Relaxed structures: Ge3Si

In Ge3Si, one Ge atom in 24 (site 3 of 3) was replaced by Al, Ga or As. All runs used one cell of 32 atoms, in which the atoms and the lattice relaxed.

Al substituting for Ge (site 3 of 3) in Ge3Si (Pmc21), 1 in 24, relaxed in r2SCAN (VASP):
32
Lattice="0 6.8453 6.5516 0 -6.8425 6.5486 7.884 -0.0014 -6.5501" pbc="T T T"
Ge 5.929 1.135 -3.712
Ge 5.888 -1.168 -2.896
Ge 1.964 -1.157 -0.427
Ge 5.906 -1.134 -0.432
Si 3.954 2.287 -0.424
Ge 3.945 -2.317 0.44
Ge 1.988 1.157 0.387
Ge 5.92 1.175 0.421
Ge 1.955 1.136 2.838
Si 0 -2.279 2.884
Si 3.957 -2.305 2.857
Ge 5.899 1.156 2.876
Si 3.927 4.539 2.858
Ge 3.968 -4.542 3.713
Ge 1.996 -1.166 3.654
Ge 5.922 -1.16 3.657
Al 0 2.321 3.727
Ge 3.916 2.302 3.715
Si 0 -4.552 6.141
Ge 5.92 -1.155 6.123
Ge 1.978 -1.132 6.118
Si 3.93 2.289 6.126
Si 0 2.294 6.159
Ge 5.896 1.159 6.937
Ge 0 -2.292 6.978
Ge 3.939 -2.315 6.99
Ge 1.964 1.176 6.971
Ge 0 4.523 7.027
Si 0 -2.264 9.38
Ge 1.985 1.158 9.427
Ge 1.962 -1.159 10.207
Ge 0 2.318 10.28

Al substituting for Ge (site 3 of 3) in Ge3Si (Pmc21), 1 in 24, relaxed in PBEsol (GPAW):
32
Lattice="0 6.8546 6.5627 0 -6.8501 6.5579 7.9054 -0.0023 -6.5603" pbc="T T T"
Ge 5.949 1.137 -3.719
Ge 5.902 -1.17 -2.9
Ge 1.967 -1.161 -0.429
Ge 5.922 -1.135 -0.433
Si 3.966 2.289 -0.425
Ge 3.955 -2.317 0.44
Ge 1.994 1.158 0.385
Ge 5.937 1.177 0.424
Ge 1.956 1.139 2.841
Si 0 -2.279 2.893
Si 3.969 -2.307 2.861
Ge 5.915 1.162 2.884
Si 3.937 4.545 2.864
Ge 3.983 -4.551 3.716
Ge 2.003 -1.168 3.66
Ge 5.939 -1.162 3.662
Al 0 2.328 3.737
Ge 3.922 2.301 3.719
Ge 5.938 -1.159 6.132
Ge 1.984 -1.132 6.127
Si 3.939 2.291 6.135
Si 0 -4.559 6.151
Si 0 2.297 6.169
Ge 5.911 1.161 6.946
Ge 0 -2.292 6.985
Ge 3.95 -2.315 7
Ge 1.969 1.179 6.984
Ge 0 4.531 7.043
Si 0 -2.266 9.392
Ge 1.991 1.164 9.444
Ge 1.966 -1.159 10.223
Ge 0 2.32 10.296

Ga substituting for Ge (site 3 of 3) in Ge3Si (Pmc21), 1 in 24, relaxed in r2SCAN (VASP):
32
Lattice="0 6.8405 6.543 0 -6.8378 6.5401 7.8714 -0.0014 -6.5416" pbc="T T T"
Ge 5.938 1.146 -3.695
Ge 5.886 -1.161 -2.891
Ge 1.961 -1.153 -0.426
Ge 5.9 -1.135 -0.429
Si 3.943 2.286 -0.422
Ge 3.938 -2.315 0.44
Ge 1.979 1.158 0.394
Ge 5.913 1.174 0.409
Ge 1.934 1.148 2.847
Si 0 -2.281 2.873
Si 3.946 -2.3 2.855
Ge 5.892 1.15 2.865
Si 3.925 4.539 2.856
Ge 3.961 -4.537 3.708
Ge 1.985 -1.16 3.65
Ge 5.916 -1.164 3.652
Ga 0 2.332 3.733
Ge 3.911 2.302 3.709
Si 0 -4.548 6.131
Ge 5.91 -1.151 6.116
Ge 1.971 -1.134 6.112
Si 0 2.294 6.122
Si 3.928 2.288 6.12
Ge 5.892 1.159 6.935
Ge 0 -2.298 6.979
Ge 3.933 -2.314 6.982
Ge 1.958 1.176 6.951
Ge 0 4.515 7.008
Si 0 -2.293 9.383
Ge 1.979 1.152 9.407
Ge 1.956 -1.163 10.193
Ge 0 2.317 10.264

Ga substituting for Ge (site 3 of 3) in Ge3Si (Pmc21), 1 in 24, relaxed in PBEsol (GPAW):
32
Lattice="0 6.8501 6.556 0 -6.8465 6.5522 7.8971 -0.0018 -6.5541" pbc="T T T"
Ge 5.956 1.148 -3.705
Ge 5.902 -1.164 -2.897
Ge 1.966 -1.158 -0.428
Ge 5.919 -1.136 -0.431
Si 3.958 2.288 -0.424
Ge 3.951 -2.315 0.44
Ge 1.988 1.159 0.391
Ge 5.932 1.177 0.415
Ge 1.941 1.15 2.849
Si 0 -2.28 2.884
Si 3.961 -2.303 2.86
Ge 5.91 1.156 2.874
Si 3.936 4.545 2.862
Ge 3.977 -4.548 3.713
Ge 1.995 -1.163 3.657
Ge 5.935 -1.165 3.658
Ga 0 2.329 3.739
Ge 3.92 2.301 3.715
Si 0 -4.556 6.144
Ge 5.931 -1.156 6.127
Ge 1.978 -1.134 6.123
Si 0 2.295 6.144
Si 3.939 2.29 6.131
Ge 5.909 1.161 6.945
Ge 0 -2.297 6.987
Ge 3.946 -2.314 6.994
Ge 1.965 1.178 6.969
Ge 0 4.524 7.027
Si 0 -2.288 9.395
Ge 1.987 1.158 9.429
Ge 1.962 -1.163 10.212
Ge 0 2.318 10.284

As substituting for Ge (site 3 of 3) in Ge3Si (Pmc21), 1 in 24, relaxed in r2SCAN (VASP):
32
Lattice="0 6.8317 6.516 0 -6.8405 6.5252 7.9334 0.0044 -6.5206" pbc="T T T"
Ge 5.899 1.133 -3.68
Ge 5.964 -1.187 -2.865
Ge 5.95 -1.158 -0.402
Ge 1.989 -1.147 -0.406
Si 3.963 2.294 -0.408
Ge 3.965 -2.303 0.443
Ge 1.98 1.181 0.371
Ge 5.942 1.17 0.364
Si 0 -2.3 2.842
Ge 2.035 1.129 2.841
Ge 5.959 1.139 2.835
Si 3.975 4.556 2.848
Si 3.959 -2.28 2.852
Ge 3.944 -4.513 3.712
Ge 1.969 -1.191 3.655
Ge 5.939 -1.184 3.653
As 0 2.306 3.696
Ge 3.989 2.323 3.707
Si 0 -4.553 6.11
Ge 1.983 -1.162 6.118
Ge 5.944 -1.151 6.114
Si 0 2.287 6.132
Si 3.97 2.29 6.113
Ge 1.991 1.165 6.884
Ge 5.954 1.176 6.892
Ge 0 4.54 6.942
Ge 0 -2.318 6.965
Ge 3.969 -2.308 6.963
Si 0 -2.268 9.378
Ge 1.974 1.134 9.356
Ge 1.994 -1.188 10.173
Ge 0 2.299 10.215

As substituting for Ge (site 3 of 3) in Ge3Si (Pmc21), 1 in 24, relaxed in PBEsol (GPAW):
32
Lattice="0 6.8488 6.5239 0 -6.8544 6.5297 7.9521 0.0028 -6.5268" pbc="T T T"
Ge 5.912 1.137 -3.68
Ge 5.981 -1.188 -2.868
Ge 5.965 -1.161 -0.401
Ge 1.995 -1.145 -0.405
Si 3.971 2.299 -0.404
Ge 3.973 -2.307 0.441
Ge 1.983 1.184 0.375
Ge 5.955 1.171 0.362
Si 0 -2.306 2.84
Ge 2.04 1.134 2.847
Ge 5.974 1.139 2.836
Si 3.966 -2.283 2.854
Si 3.986 4.569 2.851
Ge 3.95 -4.524 3.713
Ge 1.971 -1.191 3.659
Ge 5.952 -1.185 3.656
As 0 2.307 3.696
Ge 4.002 2.328 3.71
Si 0 -4.561 6.116
Ge 1.987 -1.164 6.126
Ge 5.957 -1.148 6.121
Si 0 2.293 6.137
Si 3.981 2.296 6.123
Ge 1.997 1.168 6.889
Ge 5.969 1.181 6.902
Ge 0 4.554 6.944
Ge 0 -2.322 6.971
Ge 3.979 -2.31 6.968
Si 0 -2.275 9.389
Ge 1.978 1.137 9.363
Ge 2 -1.188 10.183
Ge 0 2.303 10.222
